Relaxed structures: Cu

One point defect at a time was put into strained Cu: Cu vacancy; Cu interstitial. The perfect cell has 27 atoms. Its lattice was held, and the atoms relaxed.

Cu (I4/mmm), under -0.8% of biaxial strain in the (001) plane, relaxed in PBE (VASP):
{"group": "I4/mmm", "cell": {"a": 2.554, "c": 3.659}, "sites": [["Cu", "2a", 0, 0, 0]]}

A neutral Cu vacancy in Cu (I4/mmm), under -0.8% of biaxial strain in the (001) plane, 27-atom cell, relaxed in PBE (VASP):
{"group": "I4/mmm", "cell": {"a": 7.661, "c": 10.976}, "sites": [["Cu", "4e", 0, 0, 0.3327], ["Cu", "8h", 0.1674, 0.1674, 0.5], ["Cu", "8i", 0, 0.3291, 0], ["Cu", "16m", 0.1651, 0.1651, 0.1653], ["Cu", "16n", 0, 0.3335, 0.3335]]}

A neutral Cu interstitial in Cu (I4/mmm), under -0.8% of biaxial strain in the (001) plane, 27-atom cell, relaxed in PBE (VASP):
{"group": "I4/mmm", "cell": {"a": 7.661, "c": 10.976}, "sites": [["Cu", "2a", 0, 0, 0], ["Cu", "2b", 0, 0, 0.5], ["Cu", "4e", 0, 0, 0.3029], ["Cu", "8h", 0.1988, 0.1988, 0.5], ["Cu", "8i", 0, 0.3362, 0], ["Cu", "16m", 0.1677, 0.1677, 0.1679], ["Cu", "16n", 0, 0.3316, 0.3341]]}
